Relaxed structures: Si3As4

A uniaxial stress strained Si3As4 along [111]. Positive strain is tensile. The atoms and the rest of the lattice relaxed, so that the only stress is the imposed one.

Si3As4 (P-43m), relaxed in BLYP (SIESTA):
{"group": "P-43m", "cell": {"a": 5.542}, "sites": [["As", "4e", 0.2748, 0.2748, 0.7252], ["Si", "3d", 0, 0, 0.5]]}

Si3As4 (P-43m), -1.5% uniaxial strain along [111], relaxed in r2SCAN (VASP):
{"group": "R3m", "cell": {"a": 7.553, "c": 9.088}, "sites": [["As", "3a", 0, 0, 0.2781], ["As", "9b", 0.0345, 0.5173, 0.2399], ["Si", "9b", 0.1667, 0.3334, 0.834]]}

Si3As4 (P-43m), -1.5% uniaxial strain along [111], relaxed in PBEsol (GPAW):
{"group": "R3m", "cell": {"a": 7.509, "c": 9.032}, "sites": [["As", "3a", 0, 0, 0.2832], ["As", "9b", 0.0416, 0.5208, 0.2381], ["Si", "9b", 0, 0.5, 0.5008]]}

Si3As4 (P-43m), -3% uniaxial strain along [111], relaxed in r2SCAN (VASP):
{"group": "R3m", "cell": {"a": 7.576, "c": 8.95}, "sites": [["As", "3a", 0, 0, 0.28], ["As", "9b", 0.0338, 0.5169, 0.2385], ["Si", "9b", 0.1667, 0.3334, 0.8348]]}

Si3As4 (P-43m), -3% uniaxial strain along [111], relaxed in PBEsol (GPAW):
{"group": "R3m", "cell": {"a": 7.534, "c": 8.894}, "sites": [["As", "3a", 0, 0, 0.2849], ["As", "9b", 0.0409, 0.5204, 0.2366], ["Si", "9b", 0.0001, 0.5, 0.5017]]}

Si3As4 (P-43m), -4.5% uniaxial strain along [111], relaxed in r2SCAN (VASP):
{"group": "R3m", "cell": {"a": 7.603, "c": 8.812}, "sites": [["As", "3a", 0, 0, 0.2819], ["As", "9b", 0.0329, 0.5164, 0.237], ["Si", "9b", 0.1667, 0.3334, 0.8357]]}

Si3As4 (P-43m), -4.5% uniaxial strain along [111], relaxed in PBEsol (GPAW):
{"group": "R3m", "cell": {"a": 7.564, "c": 8.757}, "sites": [["As", "3a", 0, 0, 0.2867], ["As", "9b", 0.0399, 0.5199, 0.235], ["Si", "9b", 0.0001, 0.5, 0.5027]]}

Si3As4 (P-43m), -4.5% uniaxial strain along [111], relaxed in BLYP (SIESTA):
{"group": "R3m", "cell": {"a": 7.917, "c": 9.167}, "sites": [["As", "3a", 0, 0, 0.2815], ["As", "9b", 0.0297, 0.5148, 0.2374], ["Si", "9b", 0.0001, 0.5001, 0.5021]]}

Si3As4 (P-43m), -4.5% uniaxial strain along [111], other dimensions held, relaxed in r2SCAN (VASP):
{"group": "R3m", "cell": {"a": 7.534, "c": 8.812}, "sites": [["As", "3a", 0, 0, 0.2817], ["As", "9b", 0.0352, 0.5176, 0.2374], ["Si", "9b", 0.0001, 0.5, 0.5021]]}

Si3As4 (P-43m), -4.5% uniaxial strain along [111], other dimensions held, relaxed in PBEsol (GPAW):
{"group": "R3m", "cell": {"a": 7.487, "c": 8.757}, "sites": [["As", "3a", 0, 0, 0.2864], ["As", "9b", 0.0428, 0.5214, 0.2355], ["Si", "9b", 0.0004, 0.5002, 0.5024]]}
